Crystal record: Mn7Ru (I4/mmm)

Mn7Ru was built from V7Ru (I4/mmm) by replacing V by Mn.

Method
r2SCAN: meta-GGA DFT (VASP), gave the structure
PBEsol: plane-wave DFT (VASP), relaxed for itself
MACE-MPA-0: machine-learned potential, relaxed for itself

Computing times, on virtual CPUs of a shared AMD EPYC server
Method | k-points | One run
r2SCAN (VASP) | 9×9×9 | 2.6 min on 4 CPUs
PBEsol (VASP) | 9×9×9 | 2.8 min on 2 CPUs
MACE-MPA-0 | n/a | under 1 s on 1 CPU
One run is the wall time to compute the 8-atom cell from scratch, at fixed geometry with those k-points, plus any analysis of its bands, orbitals and charges, which differs between methods.

The cell's proportions changed by 42% as it relaxed. The properties listed below are for a state without spin. A further run found that under PBEsol a magnetic state lies lower, so the missing moment comes from the set-up and isn't that functional's prediction. Bulk Mn7Ru was computed without spin, since parallel spins gain little or nothing in it. At its relaxed geometry under PBEsol, an antiparallel start keeps its moments and ends about 20 meV per magnetic atom lower, so the moment, gap and stability given are not the ground state's. The formation energy's elemental references include antiferromagnetic fcc Mn. Optical values are for the mean permittivity over polarisations, from direct transitions, broadened by 0.1 eV or more, and lack excitons, local fields and phonons. They have a k-mesh of their own (14×14×14), which can leave them a few per cent off. Free electrons have Gaussian fillings of 0.2 eV here, and an assumed damping of 0.1 eV. In tests on known metals, the reflectance of orange or red light was typically 5 points off, but up to 30 in coloured ones such as copper and gold. In tests on known crystals, the index and extinction at 193 nm were typically 0.1 off, and at times 0.6. The density of states is a broadened average over interpolated bands, and can be 20% or more from the value at the Fermi level itself.

Structure
data_Mn7Ru
_symmetry_space_group_name_H-M 'I4/mmm'
_symmetry_Int_Tables_number 139
_cell_length_a 3.521
_cell_length_b 3.521
_cell_length_c 14.069
_cell_angle_alpha 90
_cell_angle_beta 90
_cell_angle_gamma 90
loop_
_atom_site_label
_atom_site_fract_x
_atom_site_fract_y
_atom_site_fract_z
Mn1 0 0 0
Mn2 0 0 0.2493
Mn3 0 0.5 0.1302
Ru1 0 0 0.5

Stability
At 0 K, MACE-MPA-0 finds no imaginary vibration in a supercell of 32 atoms. In r2SCAN it is unstable against its elements, as long as it has no moment.

Properties
Property | r2SCAN | PBEsol | MACE-MPA-0
Formation energy (eV/atom) | 0.504 | 0.033 | −0.011
Volume per atom (Å³) | 10.90 | 10.77 | 11.66
Reflectance at 589 nm (%) | 66.8 | 66.4 | n/a
Refractive index at 589 nm | 3.49 | 3.76 | n/a
Extinction coefficient at 193 nm | 2.46 | 2.39 | n/a
Bulk modulus (GPa) | n/a | n/a | 140
Density of states at E_F (states/eV per atom) | 1.38 | 1.47 | n/a

It has no band gap in r2SCAN, and the states at the Fermi level are mainly Mn d.